Relaxed structures: ZrS3

In ZrS3, one Zr atom in 8 was replaced by Ti or Lu. All runs used one cell of 32 atoms, in which the atoms and the lattice relaxed.

Ti substituting for Zr in ZrS3 (P21/m), 1 in 8, relaxed in r2SCAN+D3(BJ):
32
Lattice="-5.119 7.2121 -0.0115 -5.119 -7.2121 -0.0115 3.9652 0 8.9093" pbc="T T T"
S -5.455 0.869 1.489
S -3.389 0.869 1.462
S -8.517 1.013 1.543
S -5.455 4.54 1.489
S -3.389 4.54 1.462
S -5.445 -2.816 1.578
S -3.398 -2.816 1.554
S -0.326 1.013 1.589
Zr -4.412 2.705 3.03
Ti -4.414 -4.508 3.087
Zr -4.412 -0.936 3.06
Zr 0.707 -0.867 3.072
S -1.883 -4.508 3.942
S -6.976 -0.901 3.94
S -1.833 2.705 3.945
S -1.857 -0.902 3.951
S -4.417 -2.777 4.892
S -4.416 0.901 4.908
S 0.702 0.974 4.904
S -4.416 4.508 4.908
Zr -1.863 -2.713 5.815
Zr -6.982 0.91 5.804
Zr -1.859 0.908 5.817
Zr -1.859 4.501 5.817
S -2.879 -4.508 7.413
S -0.812 -4.508 7.377
S -5.935 -0.898 7.361
S -2.883 -0.903 7.4
S -0.816 -0.905 7.372
S 2.236 -0.9 7.412
S -2.887 2.705 7.403
S -0.821 2.705 7.385

Ti substituting for Zr in ZrS3 (P21/m), 1 in 8, relaxed in rVV10:
32
Lattice="-5.1711 7.2917 -0.0307 -5.1711 -7.2917 -0.0307 4.0388 0 8.9948" pbc="T T T"
S -3.393 0.879 1.442
S -3.393 4.59 1.442
S -3.403 -2.845 1.534
S -5.493 0.879 1.471
S -8.574 1.022 1.503
S -5.493 4.59 1.471
S -5.483 -2.845 1.558
S -0.312 1.022 1.589
Zr -4.435 2.734 3.028
Ti -4.437 -4.557 3.086
Zr -4.436 -0.946 3.058
Zr 0.735 -0.877 3.089
S -7.03 -0.911 3.947
S -1.883 -4.557 3.968
S -1.859 -0.912 3.978
S -1.836 2.734 3.971
S -4.446 -2.806 4.914
S -4.446 0.911 4.929
S 0.725 0.983 4.945
S -4.446 4.558 4.929
Zr -7.042 0.919 5.834
Zr -1.871 -2.742 5.864
Zr -1.866 0.917 5.865
Zr -1.866 4.551 5.865
S -0.805 -4.557 7.442
S -5.978 -0.908 7.406
S -0.807 -0.915 7.437
S -2.906 -4.557 7.48
S -2.909 -0.913 7.469
S 2.262 -0.91 7.499
S -2.914 2.734 7.469
S -0.814 2.734 7.451

Ti substituting for Zr in ZrS3 (P21/m), 1 in 8, relaxed in r2SCAN+rVV10:
32
Lattice="-5.1291 7.2203 -0.0063 -5.1291 -7.2203 -0.0063 3.964 0 8.9257" pbc="T T T"
S -5.472 0.87 1.5
S -3.403 0.869 1.474
S -5.472 4.546 1.5
S -3.403 4.546 1.474
S -5.462 -2.819 1.589
S -3.412 -2.819 1.567
S -8.541 1.014 1.56
S -0.333 1.014 1.595
Zr -4.427 2.708 3.044
Ti -4.429 -4.513 3.101
Zr -4.427 -0.937 3.075
Zr 0.702 -0.868 3.081
S -1.891 -4.513 3.954
S -6.995 -0.902 3.956
S -1.866 -0.903 3.963
S -1.842 2.708 3.956
S -4.43 -2.78 4.908
S -4.429 0.903 4.923
S 0.699 0.975 4.914
S -4.429 4.513 4.923
Zr -1.87 -2.716 5.828
Zr -6.999 0.911 5.822
Zr -1.866 0.909 5.829
Zr -1.866 4.507 5.829
S -2.888 -4.513 7.426
S -0.819 -4.513 7.394
S -5.948 -0.899 7.38
S -2.89 -0.904 7.416
S -0.818 -0.906 7.386
S 2.24 -0.901 7.422
S -2.897 2.708 7.416
S -0.827 2.708 7.402

Lu substituting for Zr in ZrS3 (P21/m), 1 in 8, spin-polarized, relaxed in r2SCAN+D3(BJ):
32
Lattice="-5.1565 7.2766 -0.0132 -5.1565 -7.2766 -0.0132 3.997 0 8.97" pbc="T T T"
S -3.433 -2.612 1.418
S -8.589 0.792 1.405
S -5.483 -2.618 1.461
S -0.327 0.799 1.474
S -5.483 0.939 1.533
S -3.429 0.94 1.504
S -5.483 4.519 1.533
S -3.429 4.518 1.504
Lu -4.435 -4.548 3.118
Zr -4.443 -0.905 3.111
Zr 0.713 -0.915 3.125
Zr -4.442 2.729 3.141
S -1.841 -4.548 3.998
S -7.027 -0.909 3.977
S -1.87 -0.91 3.99
S -1.893 2.729 3.994
S -4.446 -2.674 4.981
S -4.447 0.908 4.98
S 0.711 0.855 4.995
S -4.447 4.549 4.98
Zr -1.879 -2.727 5.865
Zr -7.036 0.908 5.852
Zr -1.869 0.91 5.862
Zr -1.869 4.548 5.862
S -2.902 -4.548 7.438
S -0.836 -4.548 7.421
S -5.982 -0.914 7.396
S -0.825 -0.905 7.409
S -2.889 2.729 7.447
S -0.823 2.729 7.409
S -2.89 -0.906 7.45
S 2.267 -0.913 7.464

Lu substituting for Zr in ZrS3 (P21/m), 1 in 8, spin-polarized, relaxed in rVV10:
32
Lattice="-5.2055 7.3532 -0.0371 -5.2055 -7.3532 -0.0371 4.0763 0 9.0494" pbc="T T T"
S -8.634 0.802 1.347
S -5.515 -2.645 1.435
S -3.428 -2.64 1.384
S -0.31 0.807 1.472
S -5.514 0.951 1.509
S -3.426 0.951 1.475
S -5.514 4.564 1.509
S -3.426 4.564 1.475
Lu -4.447 -4.596 3.098
Zr -4.458 -0.914 3.097
Zr 0.747 -0.924 3.135
Zr -4.457 2.757 3.132
S -1.836 -4.596 4.018
S -7.071 -0.918 3.971
S -1.865 -0.92 4.008
S -1.888 2.757 4.013
S -4.468 -2.701 4.995
S -4.469 0.917 4.994
S 0.737 0.862 5.032
S -4.469 4.598 4.994
Zr -1.883 -6.436 5.909
Zr -1.883 -2.756 5.909
Zr -1.873 0.92 5.905
Zr -1.873 4.595 5.905
S -6.02 -0.924 7.431
S -2.925 -4.596 7.501
S -0.825 -4.596 7.481
S -2.913 -0.915 7.512
S -0.815 -0.914 7.468
S 2.293 -0.923 7.549
S -2.911 2.757 7.51
S -0.811 2.757 7.468

Lu substituting for Zr in ZrS3 (P21/m), 1 in 8, spin-polarized, relaxed in r2SCAN+rVV10:
32
Lattice="-5.1652 7.2834 -0.0088 -5.1652 -7.2834 -0.0088 3.9961 0 8.981" pbc="T T T"
S -3.444 -2.614 1.427
S -8.609 0.793 1.418
S -5.497 -2.621 1.469
S -0.332 0.8 1.478
S -5.497 0.94 1.54
S -3.44 0.941 1.512
S -5.497 4.523 1.54
S -3.44 4.521 1.512
Lu -4.448 -4.552 3.129
Zr -4.456 -0.906 3.122
Zr 0.709 -0.915 3.131
Zr -4.455 2.731 3.152
S -1.848 -4.552 4.006
S -7.042 -0.91 3.989
S -1.877 -0.911 3.998
S -1.9 2.731 4.002
S -4.457 -2.677 4.993
S -4.457 0.909 4.992
S 0.708 0.856 5.002
S -4.457 4.554 4.992
Zr -1.885 -2.73 5.875
Zr -7.05 0.909 5.866
Zr -1.875 0.91 5.872
Zr -1.875 4.552 5.872
S -2.91 -4.552 7.45
S -0.84 -4.552 7.433
S -5.995 -0.915 7.412
S -0.829 -0.906 7.421
S -0.827 2.731 7.421
S -2.897 -0.907 7.462
S 2.268 -0.914 7.47
S -2.896 2.731 7.458
